Relaxed structures: HfZrCN

A uniaxial stress strained HfZrCN along [1-100]. Positive strain is tensile. The atoms and the rest of the lattice relaxed, so that the only stress is the imposed one.

HfZrCN (P3m1), relaxed in r2SCAN+rVV10 (VASP):
{"group": "P3m1", "cell": {"a": 3.2, "c": 5.521}, "sites": [["C", "1a", 0, 0, 0.497], ["Hf", "1c", "2/3", "1/3", 0.2533], ["N", "1a", 0, 0, 0.0049], ["Zr", "1b", "1/3", "2/3", 0.7448]]}

HfZrCN (P3m1), relaxed in optB88-vdW (CP2K):
{"group": "P3m1", "cell": {"a": 3.205, "c": 5.533}, "sites": [["C", "1a", 0, 0, 0.4964], ["Hf", "1c", "2/3", "1/3", 0.254], ["N", "1a", 0, 0, 0.005], ["Zr", "1b", "1/3", "2/3", 0.7445]]}

HfZrCN (P3m1), -2.4% uniaxial strain along [1-100], relaxed in r2SCAN (VASP):
{"group": "Cm", "cell": {"a": 5.419, "b": 3.231, "c": 5.545, "beta": 90.1}, "sites": [["C", "2a", 0.4999, 0.5, 0.5031], ["Hf", "2a", 0.1671, 0.5, 0.7465], ["N", "2a", 0, 0, 0.995], ["Zr", "2a", 0.333, 0, 0.2554]]}

HfZrCN (P3m1), -2.4% uniaxial strain along [1-100], relaxed in PBEsol (VASP):
{"group": "Cm", "cell": {"a": 5.388, "b": 3.211, "c": 5.5, "beta": 90.08}, "sites": [["C", "2a", 0.4999, 0.5, 0.5026], ["Hf", "2a", 0.1665, 0.5, 0.7475], ["N", "2a", 0.0001, 0, 0.9956], ["Zr", "2a", 0.3335, 0, 0.2543]]}

HfZrCN (P3m1), -2.4% uniaxial strain along [1-100], relaxed in optB88-vdW (CP2K):
{"group": "Cm", "cell": {"a": 5.417, "b": 3.23, "c": 5.551, "beta": 90.09}, "sites": [["C", "2a", 0.4999, 0.5, 0.5037], ["Hf", "2a", 0.1672, 0.5, 0.746], ["N", "2a", 0.4999, 0.5, 0.995], ["Zr", "2a", 0.333, 0, 0.2554]]}

HfZrCN (P3m1), -1.2% uniaxial strain along [1-100], relaxed in r2SCAN (VASP):
{"group": "Cm", "cell": {"a": 5.485, "b": 3.218, "c": 5.537, "beta": 90.06}, "sites": [["C", "2a", 0.5, 0.5, 0.503], ["Hf", "2a", 0.167, 0.5, 0.7465], ["N", "2a", 0.5, 0.5, 0.995], ["Zr", "2a", 0.333, 0, 0.2554]]}

HfZrCN (P3m1), -1.2% uniaxial strain along [1-100], relaxed in PBEsol (VASP):
{"group": "Cm", "cell": {"a": 5.455, "b": 3.199, "c": 5.49, "beta": 90.05}, "sites": [["C", "2a", 0.5, 0.5, 0.5026], ["Hf", "2a", 0.1667, 0.5, 0.7475], ["N", "2a", 0, 0, 0.9956], ["Zr", "2a", 0.3333, 0, 0.2543]]}

HfZrCN (P3m1), -1.2% uniaxial strain along [1-100], relaxed in optB88-vdW (CP2K):
{"group": "Cm", "cell": {"a": 5.484, "b": 3.217, "c": 5.542, "beta": 90.05}, "sites": [["C", "2a", 0.4999, 0.5, 0.5036], ["Hf", "2a", 0.1671, 0.5, 0.746], ["N", "2a", 0.5, 0.5, 0.995], ["Zr", "2a", 0.333, 0, 0.2554]]}

HfZrCN (P3m1), +1.2% uniaxial strain along [1-100], relaxed in r2SCAN (VASP):
{"group": "Cm", "cell": {"a": 5.619, "b": 3.194, "c": 5.522, "beta": 90.07}, "sites": [["C", "2a", 0.5, 0.5, 0.503], ["Hf", "2a", 0.3339, 0, 0.7465], ["N", "2a", 0.5, 0.5, 0.995], ["Zr", "2a", 0.1661, 0.5, 0.2556]]}

HfZrCN (P3m1), +1.2% uniaxial strain along [1-100], relaxed in PBEsol (VASP):
{"group": "Cm", "cell": {"a": 5.587, "b": 3.177, "c": 5.471, "beta": 90.06}, "sites": [["C", "2a", 0.5, 0.5, 0.5026], ["Hf", "2a", 0.3336, 0, 0.7474], ["N", "2a", 0, 0, 0.9956], ["Zr", "2a", 0.1664, 0.5, 0.2543]]}

HfZrCN (P3m1), +1.2% uniaxial strain along [1-100], relaxed in optB88-vdW (CP2K):
{"group": "Cm", "cell": {"a": 5.617, "b": 3.194, "c": 5.525, "beta": 90.07}, "sites": [["C", "2a", 0.5, 0.5, 0.5036], ["Hf", "2a", 0.334, 0, 0.7459], ["N", "2a", 0.4999, 0.5, 0.995], ["Zr", "2a", 0.1661, 0.5, 0.2555]]}

HfZrCN (P3m1), +2.4% uniaxial strain along [1-100], relaxed in r2SCAN (VASP):
{"group": "Cm", "cell": {"a": 5.685, "b": 3.184, "c": 5.515, "beta": 90.18}, "sites": [["C", "2a", 0.5, 0.5, 0.503], ["Hf", "2a", 0.3349, 0, 0.7464], ["N", "2a", 0.4999, 0.5, 0.995], ["Zr", "2a", 0.1652, 0.5, 0.2556]]}

HfZrCN (P3m1), +2.4% uniaxial strain along [1-100], relaxed in PBEsol (VASP):
{"group": "Cm", "cell": {"a": 5.653, "b": 3.167, "c": 5.463, "beta": 90.15}, "sites": [["C", "2a", 0.5, 0.5, 0.5027], ["Hf", "2a", 0.3343, 0, 0.7474], ["N", "2a", 0, 0, 0.9956], ["Zr", "2a", 0.1658, 0.5, 0.2544]]}

HfZrCN (P3m1), +2.4% uniaxial strain along [1-100], relaxed in PBE (GPAW):
{"group": "Cm", "cell": {"a": 5.707, "b": 3.196, "c": 5.519, "beta": 90.2}, "sites": [["C", "2a", 0.5, 0.5, 0.5013], ["Hf", "2a", 0.3346, 0, 0.7463], ["N", "2a", 0.0001, 0, 0.9973], ["Zr", "2a", 0.1653, 0.5, 0.2551]]}

HfZrCN (P3m1), +2.4% uniaxial strain along [1-100], relaxed in r2SCAN+rVV10 (VASP):
{"group": "Cm", "cell": {"a": 5.676, "b": 3.179, "c": 5.507, "beta": 90.17}, "sites": [["C", "2a", 0.5, 0.5, 0.503], ["Hf", "2a", 0.3347, 0, 0.7466], ["N", "2a", 0.4999, 0.5, 0.9951], ["Zr", "2a", 0.1654, 0.5, 0.2553]]}

HfZrCN (P3m1), +2.4% uniaxial strain along [1-100], relaxed in optB88-vdW (CP2K):
{"group": "Cm", "cell": {"a": 5.683, "b": 3.183, "c": 5.518, "beta": 90.16}, "sites": [["C", "2a", 0.5, 0.5, 0.5035], ["Hf", "2a", 0.3349, 0, 0.7458], ["N", "2a", 0.4999, 0.5, 0.9951], ["Zr", "2a", 0.1653, 0.5, 0.2556]]}

HfZrCN (P3m1), +2.4% uniaxial strain along [1-100], other dimensions held, relaxed in r2SCAN (VASP):
{"group": "Cm", "cell": {"a": 5.685, "b": 3.206, "c": 5.529, "beta": 90.0}, "sites": [["C", "2a", 0.4999, 0.5, 0.503], ["Hf", "2a", 0.3345, 0, 0.7463], ["N", "2a", 0.5, 0.5, 0.9949], ["Zr", "2a", 0.1656, 0.5, 0.2558]]}

HfZrCN (P3m1), +2.4% uniaxial strain along [1-100], other dimensions held, relaxed in PBEsol (VASP):
{"group": "Cm", "cell": {"a": 5.653, "b": 3.187, "c": 5.48, "beta": 90.0}, "sites": [["C", "2a", 0.5, 0.5, 0.5027], ["Hf", "2a", 0.334, 0, 0.7472], ["N", "2a", 0, 0, 0.9956], ["Zr", "2a", 0.166, 0.5, 0.2545]]}

HfZrCN (P3m1), +2.4% uniaxial strain along [1-100], other dimensions held, relaxed in optB88-vdW (CP2K):
{"group": "Cm", "cell": {"a": 5.683, "b": 3.204, "c": 5.534, "beta": 90.0}, "sites": [["C", "2a", 0.4999, 0.5, 0.5035], ["Hf", "2a", 0.3346, 0, 0.7457], ["N", "2a", 0.4999, 0.5, 0.995], ["Zr", "2a", 0.1656, 0.5, 0.2558]]}
